Relaxed structures: MoO2

In MoO2, every O atom was replaced by S or Se. Each began in the structure of MoO2, and the atoms and the lattice relaxed within its symmetry.

MoO2 (P42/mnm), spin-polarized, relaxed in r2SCAN (VASP):
{"group": "P4_2/mnm", "cell": {"a": 4.638, "c": 3.195}, "sites": [["Mo", "2a", 0, 0, 0], ["O", "4f", 0.1951, 0.8049, 0.5]]}

MoO2 (P42/mnm), spin-polarized, relaxed in SCAN (VASP):
{"group": "P4_2/mnm", "cell": {"a": 4.632, "c": 3.191}, "sites": [["Mo", "2a", 0, 0, 0], ["O", "4f", 0.1951, 0.8049, 0.5]]}

MoS2 (P42/mnm), unstable to distortion according to a learned potential, relaxed in r2SCAN (VASP):
{"group": "P4_2/mnm", "cell": {"a": 5.841, "c": 3.251}, "sites": [["Mo", "2a", 0, 0, 0], ["S", "4f", 0.2117, 0.7883, 0.5]]}

MoS2 (P42/mnm), unstable to distortion according to a learned potential, relaxed in PBEsol (VASP):
{"group": "P4_2/mnm", "cell": {"a": 5.828, "c": 3.167}, "sites": [["Mo", "2a", 0, 0, 0], ["S", "4f", 0.2145, 0.7855, 0.5]]}

MoS2 (P42/mnm), unstable to distortion according to a learned potential, relaxed in SCAN (VASP):
{"group": "P4_2/mnm", "cell": {"a": 5.834, "c": 3.243}, "sites": [["Mo", "2a", 0, 0, 0], ["S", "4f", 0.2119, 0.7881, 0.5]]}

MoSe2 (P42/mnm), unstable to distortion according to a learned potential, relaxed in r2SCAN (VASP):
{"group": "P4_2/mnm", "cell": {"a": 6.161, "c": 3.395}, "sites": [["Mo", "2a", 0, 0, 0], ["Se", "4f", 0.2127, 0.7873, 0.5]]}

MoSe2 (P42/mnm), unstable to distortion according to a learned potential, relaxed in PBEsol (VASP):
{"group": "P4_2/mnm", "cell": {"a": 6.15, "c": 3.302}, "sites": [["Mo", "2a", 0, 0, 0], ["Se", "4f", 0.2156, 0.7844, 0.5]]}

MoSe2 (P42/mnm), unstable to distortion according to a learned potential, relaxed in SCAN (VASP):
{"group": "P4_2/mnm", "cell": {"a": 6.159, "c": 3.364}, "sites": [["Mo", "2a", 0, 0, 0], ["Se", "4f", 0.2136, 0.7864, 0.5]]}
